Orthorhombic LaYMn2Fe2P4 from first principles

This crystal was derived from LaMnRuP2 (I-4m2) by replacing 50% of the La by Y in an ordered pattern, then replacing Ru by Fe.

How was it computed?
Structure relaxed by r2SCAN in our DFT code. Relaxed separately: PBEsol (our DFT code) and the machine-learned potential MACE-MPA-0.

Computing times, on virtual CPUs of a shared AMD EPYC server
Method | k-points | One run
r2SCAN (our DFT code) | 7×6×7 | 82 s on 1 CPU
PBEsol (our DFT code) | 7×6×7 | 59 s on 1 CPU
SCAN (VASP) | 7×6×7 | not given
MACE-MPA-0 | n/a | under 1 s on 1 CPU
PBEsol+DMFT (w2dynamics) | 8×6×8 | not given
One run is the wall time to compute the 10-atom cell from scratch, at fixed geometry with those k-points, plus any analysis of its bands, orbitals and charges, which differs between methods. DMFT's k-points and times are for primitive cells, which can have fewer atoms, and one run covers its bands and all the iterations of its loop.

The properties listed below are for a state with no moment on Fe or Mn. The formation energy's elemental references include antiferromagnetic fcc Mn and orthorhombic P. The density of states is a broadened average over interpolated bands, and can be 20% or more from the value at the Fermi level itself.

Where are the atoms?
data_LaYMn2Fe2P4
_symmetry_space_group_name_H-M 'C222'
_symmetry_Int_Tables_number 21
_cell_length_a 5.479
_cell_length_b 9.94
_cell_length_c 5.483
_cell_angle_alpha 90
_cell_angle_beta 90
_cell_angle_gamma 90
loop_
_atom_site_label
_atom_site_fract_x
_atom_site_fract_y
_atom_site_fract_z
P1 0 0.1475 0.5
P2 0 0.3553 0
Mn1 0.25 0.25 0.2471
Fe1 0.25 0.75 0.2471
Y1 0 0 0
La1 0 0.5 0.5

What does the calculation predict?
Property | r2SCAN | PBEsol | MACE-MPA-0
Formation energy (eV/atom) | −0.846 | −1.066 | −0.976
Volume per atom (Å³) | 14.93 | 14.42 | 14.83
Bulk modulus (GPa) | n/a | 142 | 129
Density of states at E_F (states/eV per atom) | 0.57 | 0.63 | n/a
Shear modulus (GPa) | n/a | 100 | 68
Debye temperature from elasticity (K) | n/a | 525 | 440
Highest phonon at Γ (cm⁻¹) | 436 | 438 | 359

It has no band gap in r2SCAN, and the states at the Fermi level are mainly Mn d and Fe d. Dynamical mean-field theory (PBEsol+DMFT in w2dynamics; U = 6.6 eV and J = 0.82 eV on Fe d; U = 6 eV and J = 0.76 eV on Mn d; a static U of 2 eV on P p; no 4f states) describes the paramagnet at 600 K. Such results depend on U and J, and some true Mott insulators stay metals. The paramagnet is a Fermi liquid. It has a mass enhancement of 1.3 and no large unscreened d moment.

What is known of its stability?
At 0 K, r2SCAN finds no imaginary vibration at the zone centre.